Relaxed structures: CoNi2Sb

The amount of Sn in CoNi2Sb was varied, by putting it in place of one Sb atom in cells of 32 and 16 atoms. In each cell the atoms and the lattice relaxed.

CoNi2Sb (P4/mmm), relaxed in HSE06 (our DFT code):
{"group": "P4/mmm", "cell": {"a": 3.639, "c": 3.701}, "sites": [["Co", "1a", 0, 0, 0], ["Ni", "2e", 0, 0.5, 0.5], ["Sb", "1c", 0.5, 0.5, 0]]}

CoNi2Sb (P4/mmm), relaxed in vdW-DF-C09 (SIESTA):
{"group": "P4/mmm", "cell": {"a": 3.66, "c": 3.724}, "sites": [["Co", "1a", 0, 0, 0], ["Ni", "2e", 0, 0.5, 0.5], ["Sb", "1c", 0.5, 0.5, 0]]}

Sn substituting for Sb in CoNi2Sb (P4/mmm), 12.5% Sn, relaxed in r2SCAN (our DFT code):
{"group": "I4/mmm", "cell": {"a": 10.325, "c": 7.452}, "sites": [["Co", "8i", 0, 0.2516, 0], ["Co", "8j", 0, 0.2503, 0.5], ["Ni", "16k", 0.1249, 0.3751, 0.25], ["Ni", "16m", 0.1252, 0.1252, 0.2504], ["Sb", "2b", 0, 0, 0.5], ["Sb", "4c", 0, 0.5, 0], ["Sb", "8h", 0.2496, 0.2496, 0], ["Sn", "2a", 0, 0, 0]]}

Sn substituting for Sb in CoNi2Sb (P4/mmm), 12.5% Sn, relaxed in PBEsol (our DFT code):
{"group": "I4/mmm", "cell": {"a": 10.287, "c": 7.438}, "sites": [["Co", "8i", 0, 0.2516, 0], ["Co", "8j", 0, 0.2503, 0.5], ["Ni", "16k", 0.1249, 0.3751, 0.25], ["Ni", "16m", 0.1252, 0.1252, 0.2504], ["Sb", "2b", 0, 0, 0.5], ["Sb", "4c", 0, 0.5, 0], ["Sb", "8h", 0.2496, 0.2496, 0], ["Sn", "2a", 0, 0, 0]]}

Sn substituting for Sb in CoNi2Sb (P4/mmm), 12.5% Sn, relaxed in r2SCAN+rVV10 (our DFT code):
{"group": "I4/mmm", "cell": {"a": 10.29, "c": 7.426}, "sites": [["Co", "8i", 0, 0.2516, 0], ["Co", "8j", 0, 0.2503, 0.5], ["Ni", "16k", 0.1249, 0.3751, 0.25], ["Ni", "16m", 0.1252, 0.1252, 0.2504], ["Sb", "2b", 0, 0, 0.5], ["Sb", "4c", 0, 0.5, 0], ["Sb", "8h", 0.2496, 0.2496, 0], ["Sn", "2a", 0, 0, 0]]}

Sn substituting for Sb in CoNi2Sb (P4/mmm), 12.5% Sn, relaxed in HSE06 (our DFT code):
{"group": "I4/mmm", "cell": {"a": 10.296, "c": 7.404}, "sites": [["Co", "8i", 0, 0.252, 0], ["Co", "8j", 0, 0.2505, 0.5], ["Ni", "16k", 0.1249, 0.3751, 0.25], ["Ni", "16m", 0.1253, 0.1253, 0.2506], ["Sb", "2b", 0, 0, 0.5], ["Sb", "4c", 0, 0.5, 0], ["Sb", "8h", 0.2495, 0.2495, 0], ["Sn", "2a", 0, 0, 0]]}

Sn substituting for Sb in CoNi2Sb (P4/mmm), 25% Sn, relaxed in r2SCAN (our DFT code):
{"group": "I4/mmm", "cell": {"a": 7.302, "c": 7.453}, "sites": [["Co", "8h", 0.2482, 0.2482, 0.5], ["Ni", "16n", 0, 0.2503, 0.2494], ["Sb", "2b", 0, 0, 0.5], ["Sb", "4c", 0, 0.5, 0], ["Sn", "2a", 0, 0, 0]]}

Sn substituting for Sb in CoNi2Sb (P4/mmm), 25% Sn, relaxed in PBEsol (our DFT code):
{"group": "I4/mmm", "cell": {"a": 7.275, "c": 7.438}, "sites": [["Co", "8h", 0.2481, 0.2481, 0.5], ["Ni", "16n", 0, 0.2503, 0.2493], ["Sb", "2b", 0, 0, 0.5], ["Sb", "4c", 0, 0.5, 0], ["Sn", "2a", 0, 0, 0]]}

Sn substituting for Sb in CoNi2Sb (P4/mmm), 25% Sn, relaxed in r2SCAN+rVV10 (our DFT code):
{"group": "I4/mmm", "cell": {"a": 7.276, "c": 7.428}, "sites": [["Co", "8h", 0.2483, 0.2483, 0.5], ["Ni", "16n", 0, 0.2502, 0.2494], ["Sb", "2b", 0, 0, 0.5], ["Sb", "4c", 0, 0.5, 0], ["Sn", "2a", 0, 0, 0]]}

Sn substituting for Sb in CoNi2Sb (P4/mmm), 25% Sn, relaxed in HSE06 (our DFT code):
{"group": "I4/mmm", "cell": {"a": 7.278, "c": 7.416}, "sites": [["Co", "8h", 0.2481, 0.2481, 0.5], ["Ni", "16n", 0, 0.2503, 0.2497], ["Sb", "2b", 0, 0, 0.5], ["Sb", "4c", 0, 0.5, 0], ["Sn", "2a", 0, 0, 0]]}

Sn substituting for Sb in CoNi2Sb (P4/mmm), 25% Sn, relaxed in vdW-DF-C09 (SIESTA):
{"group": "I4/mmm", "cell": {"a": 7.306, "c": 7.453}, "sites": [["Co", "8h", 0.2485, 0.2485, 0.5], ["Ni", "16n", 0, 0.2501, 0.249], ["Sb", "2b", 0, 0, 0.5], ["Sb", "4c", 0, 0.5, 0], ["Sn", "2a", 0, 0, 0]]}
